Crystal record: Zr2AlSn (Pmn21)

Zr2AlSn was derived from Zr2AlBi (Pmn21; itself made from HfSi by substitution) by replacing Bi by Sn.

The geometry is from PBEsol (VASP, 450 eV cutoff) under symmetry constraints. Values from the machine-learned potential MACE-MPA-0 follow a separate relaxation.

Computing times, on virtual CPUs of a shared server
Method | k-points | One run
PBEsol (VASP) | 10×6×7 | 6.1 min on 2 CPUs
MACE-MPA-0 | n/a | under 1 s on 1 CPU
One run is the wall time to compute the 8-atom cell from scratch, at fixed geometry with those k-points, plus any analysis of its bands, orbitals and charges, which differs between methods.

The density of states is a broadened average over interpolated bands, and can be 20% or more from the value at the Fermi level itself.

data_Zr2AlSn
_symmetry_space_group_name_H-M 'Pmn21'
_symmetry_Int_Tables_number 31
_cell_length_a 4.011
_cell_length_b 7.415
_cell_length_c 5.627
_cell_angle_alpha 90
_cell_angle_beta 90
_cell_angle_gamma 90
loop_
_atom_site_label
_atom_site_fract_x
_atom_site_fract_y
_atom_site_fract_z
Al1 0 0.2046 0.8453
Zr1 0 0.068 0.3781
Zr2 0 0.5777 0.1307
Sn1 0 0.7065 0.6459

Formation energy (eV/atom): PBEsol gives −0.530, MACE-MPA-0 gives −0.480
Volume per atom (Å³): PBEsol gives 20.92, MACE-MPA-0 gives 21.54
Bulk modulus (GPa): MACE-MPA-0 gives 103
Density of states at E_F (states/eV per atom): PBEsol gives 0.60

It has no band gap in PBEsol, and the states at the Fermi level are mainly Zr d.

At 0 K, MACE-MPA-0 finds no imaginary vibration in a supercell of 32 atoms.